Relaxed structures: La2VRh3As4

One point defect at a time was put into La2VRh3As4: La vacancy; H interstitial. The perfect cell has 30 atoms. Its lattice was held, and the atoms relaxed.

La2VRh3As4 (P-4m2), spin-polarized, relaxed in r2SCAN:
{"group": "P-4m2", "cell": {"a": 4.352, "c": 10.006}, "sites": [["As", "1c", 0.5, 0.5, 0.5], ["As", "1d", 0, 0, 0.5], ["As", "2g", 0, 0.5, 0.1332], ["La", "2g", 0, 0.5, 0.7391], ["Rh", "1b", 0.5, 0.5, 0], ["Rh", "2g", 0, 0.5, 0.3863], ["V", "1a", 0, 0, 0]]}

La2VRh3As4 (P-4m2), spin-polarized, relaxed in PBEsol:
{"group": "P-4m2", "cell": {"a": 4.29, "c": 9.962}, "sites": [["As", "1c", 0.5, 0.5, 0.5], ["As", "1d", 0, 0, 0.5], ["As", "2g", 0, 0.5, 0.1316], ["La", "2g", 0, 0.5, 0.7393], ["Rh", "1b", 0.5, 0.5, 0], ["Rh", "2g", 0, 0.5, 0.3822], ["V", "1a", 0, 0, 0]]}

A neutral La vacancy in La2VRh3As4 (P-4m2), 30-atom cell, spin-polarized, relaxed in r2SCAN:
29
Lattice="4.3516 4.3516 0 -8.7033 4.3516 0 0 0 10.0059" pbc="T T T"
Rh -2.176 6.527 0.001
V 0.019 0.073 0.083
V -0.019 4.279 0.083
As -6.482 4.35 1.327
As -2.221 4.353 1.327
As 2.176 4.352 1.315
La -4.38 6.543 2.616
La 0.028 6.512 2.616
Rh -6.537 4.35 3.86
Rh -2.166 4.354 3.86
Rh 2.176 4.352 3.853
As -0.012 0.021 4.983
As -2.143 2.171 4.97
As 2.143 2.18 4.97
As 0.012 4.33 4.983
As -4.352 4.352 4.996
As -2.176 6.527 5.004
Rh -4.337 2.169 6.138
Rh -4.366 6.534 6.138
Rh 0 2.176 6.172
La -2.17 4.344 7.396
La -6.533 4.359 7.396
La 2.176 4.352 7.401
As 0 2.176 8.681
As 0 6.483 8.687
As -4.351 6.572 8.687
Rh -2.184 2.171 9.978
V -4.352 4.352 9.981
Rh -6.519 6.533 9.978

A neutral La vacancy in La2VRh3As4 (P-4m2), 30-atom cell, spin-polarized, relaxed in PBEsol:
29
Lattice="4.2898 4.2898 0 -8.5797 4.2898 0 0 0 9.962" pbc="T T T"
Rh -2.145 6.435 0.001
V 0.015 0.059 0.079
V -0.015 4.231 0.079
As -6.39 4.294 1.303
As -2.189 4.286 1.303
As 2.145 4.29 1.3
La -4.304 6.446 2.605
La 0.014 6.423 2.605
Rh -6.448 4.292 3.797
Rh -2.132 4.288 3.797
Rh 2.145 4.29 3.797
As -0.012 0.022 4.967
As -2.112 2.141 4.952
As 2.112 2.149 4.952
As -4.29 4.29 4.968
As 0.012 4.268 4.967
As -2.145 6.435 4.978
Rh -4.279 2.141 6.147
Rh -4.301 6.439 6.147
Rh 0 2.145 6.198
La -6.441 4.301 7.366
La -2.139 4.278 7.366
La 2.145 4.29 7.375
As 0 2.145 8.676
As -0.007 6.394 8.658
As -4.283 6.476 8.658
Rh -2.167 2.14 9.932
V -4.29 4.29 9.93
Rh -6.413 6.44 9.932

A neutral H interstitial in La2VRh3As4 (P-4m2), 30-atom cell, spin-polarized, relaxed in r2SCAN:
31
Lattice="4.3516 4.3516 0 -8.7033 4.3516 0 0 0 10.0059" pbc="T T T"
Rh 2.176 2.176 0.041
Rh -2.176 2.19 0.051
V -4.36 4.274 0.097
V 0.009 4.429 0.097
Rh -2.176 6.514 0.051
As -6.557 4.342 1.387
As -2.176 4.352 1.408
As 2.205 4.362 1.387
La 0.004 2.167 2.643
La -4.356 6.536 2.643
La -4.352 2.176 2.695
Rh -6.533 4.351 3.924
Rh -2.176 4.352 3.938
Rh 2.181 4.352 3.924
As 0 0 5.071
As -2.165 2.173 5.06
As 2.176 2.176 5.057
As -4.356 4.348 5.054
As 0.004 4.355 5.054
As -2.187 6.53 5.06
Rh -4.352 2.176 6.18
Rh 0.004 2.192 6.205
Rh -4.355 6.511 6.205
La -6.547 4.344 7.463
La -2.176 4.352 7.453
La 2.196 4.359 7.463
H 0 0 8.287
As -4.352 2.176 8.701
As -0.001 2.34 8.752
As -4.351 6.363 8.752
V 0 0 9.979

A neutral H interstitial in La2VRh3As4 (P-4m2), 30-atom cell, spin-polarized, relaxed in PBEsol:
31
Lattice="4.2898 4.2898 0 -8.5797 4.2898 0 0 0 9.962" pbc="T T T"
Rh 2.145 2.145 0.046
Rh -2.144 2.159 0.051
V -4.301 4.224 0.097
V 0.012 4.356 0.097
Rh -2.146 6.421 0.051
As -6.463 4.283 1.359
As -2.145 4.29 1.381
As 2.173 4.297 1.359
La 0.001 2.147 2.644
La -4.291 6.433 2.644
La -4.29 2.145 2.673
Rh -6.445 4.287 3.861
Rh -2.145 4.29 3.875
Rh 2.155 4.293 3.861
As -2.135 2.144 5.037
As 2.145 2.145 5.03
As -4.296 4.286 5.03
As 0.007 4.294 5.03
As -2.154 6.435 5.037
As 0 0 5.051
Rh -4.29 2.145 6.202
Rh 0.004 2.16 6.221
Rh -4.294 6.419 6.221
La -6.442 4.283 7.424
La -2.145 4.29 7.416
La 2.152 4.297 7.424
H 0 0 8.26
As -4.29 2.145 8.69
As 0.001 2.286 8.727
As -4.291 6.294 8.727
V 0 0 9.941
